Crystal record: BiGaSeO6 (P312)

This crystal was derived from BiGaTeO6 (P312) by replacing Te by Se.

Method
We optimised the atoms and lattice with plane-wave HSE06 in VASP, keeping the symmetry. We then ran RPA@r2SCAN (VASP) on the result. For comparison we relaxed it with r2SCAN (VASP).

Computing times, on virtual CPUs of a shared Intel Xeon server
Method | k-points | One run
HSE06 (VASP) | 3×3×3 | not given
r2SCAN (VASP) | 6×6×5 | not given
MS2 (GPAW) | 6×6×5 | 5.6 min on 2 CPUs
SCAN+rVV10 (VASP) | 6×6×5 | not given
DD-r2SCANH (VASP) | 3×3×3 | not given
RPA@r2SCAN (VASP) | n/a | not given
One run is the wall time to compute the 9-atom cell from scratch, at fixed geometry with those k-points, plus any analysis of its bands, orbitals and charges, which differs between methods. One run of DD-r2SCANH (VASP) leaves out the run for its permittivity. Semilocal runs correct the energies, forces and stresses of HSE06 (VASP) for a coarse k-mesh, and a single run's time leaves them out. The RPA's time for a cell covers about twenty starts of its program, on the primitive cell and several k-meshes, which count as one run.

Spin-orbit coupling is left out of the properties listed below, though the crystal holds Bi. The RPA's numerical error is about 5 meV per atom in a crystal with a clear gap and 15 in one without, or at times three times that, so it doesn't resolve smaller differences. The HSE06 k-mesh is coarse, which can put its gap about 0.1 eV off.

Structure
The crystal is trigonal (P312). Its primitive cell in JSON:
{"lattice_angstrom": [[5.0015, 0.0, 0.0], [-2.5008, 4.3314, 0.0], [0.0, 0.0, 4.9777]], "species": ["O", "O", "O", "O", "O", "O", "Ga", "Se", "Bi"], "fractional": [[0.3868, 0.0256, 0.2939], [0.9744, 0.3613, 0.2939], [0.6387, 0.6132, 0.2939], [0.9744, 0.6132, 0.7061], [0.6387, 0.0256, 0.7061], [0.3868, 0.3613, 0.7061], [0.3333, 0.6667, 0.5], [0.6667, 0.3333, 0.5], [0.0, 0.0, 0.0]]}

Properties
Band gap (eV): HSE06 gives 3.13, r2SCAN gives 2.08
Formation energy (eV/atom): HSE06 gives −1.151, r2SCAN gives −1.274, RPA@r2SCAN gives −1.279
Volume per atom (Å³): HSE06 gives 11.98, r2SCAN gives 12.07
Bulk modulus (GPa): HSE06 gives 159, r2SCAN gives 160

Stability
At 0 K, PBEsol in the program VASP finds no imaginary vibration at the zone centre.